Crystal record: Mg2NiZn (Fm-3m)

Mg2NiZn was modelled from Mg2NiCu (Fm-3m) by replacing Cu by Zn.

How was it computed?
We optimised the atoms and lattice with plane-wave r2SCAN in our DFT code, keeping the symmetry. For comparison we relaxed it with the hybrid HSE06 (our DFT code).

Computing times, on virtual CPUs of a shared AMD EPYC server
Method | k-points | One run
r2SCAN (our DFT code) | 11×11×11 | 26 s on 1 CPU
MS2 (VASP) | 11×11×11 | not given
HSE06 (our DFT code) | 9×9×9 | 27 s on 4 CPUs
One run is the wall time to compute the 4-atom cell from scratch, at fixed geometry with those k-points, plus any analysis of its bands, orbitals and charges, which differs between methods.

The properties listed below are for a state with no moment on Ni. The plasma energy is the unscreened one, from the bands' slopes on the Fermi surface, which was sampled on a fine grid of its own, and not on the k-mesh. It is not the plasmon's energy, which is shifted by transitions between bands. Among metals that have been measured, Drude fits to optical data mostly come within 10% of such values for simple and noble metals. They are up to about 40% lower for transition metals and their compounds, and lower still for strongly correlated ones. The product ρλ of resistivity and mean free path follows from the Fermi surface alone, which was sampled on a fine grid of its own, and not on the k-mesh. It assumes one mean free path λ for all electrons, and gives neither ρ nor λ by itself. The smaller it is, the less resistivity a thin film's or wire's surfaces add. As a guide to real films it is rough: among metals that have been measured, fits to resistivity against thickness match it for some, and are larger for most, at times tenfold. HSE06 tends to make a metal's bands too wide and its moments too large, so a GGA is often nearer to measurement.

What does the calculation predict?
Method | Formation energy (eV/atom) | Volume per atom (Å³) | Drude plasma energy (mean over directions), in eV | Resistivity times mean free path, ρλ (mean over directions), in 10⁻¹⁶ Ω m²
r2SCAN | −0.079 | 15.26 | 7.18 | 8.71
HSE06 | −0.101 | 15.58 | n/a | n/a

It has no band gap in r2SCAN. It has none in HSE06 either.

What is known of its stability?
At 0 K, r2SCAN finds no imaginary vibration at the zone centre.

Where are the atoms?
data_Mg2NiZn
_symmetry_space_group_name_H-M 'Fm-3m'
_symmetry_Int_Tables_number 225
_cell_length_a 6.25
_cell_length_b 6.25
_cell_length_c 6.25
_cell_angle_alpha 90
_cell_angle_beta 90
_cell_angle_gamma 90
loop_
_atom_site_label
_atom_site_fract_x
_atom_site_fract_y
_atom_site_fract_z
Mg1 0.25 0.25 0.25
Ni1 0 0 0
Zn1 0 0 0.5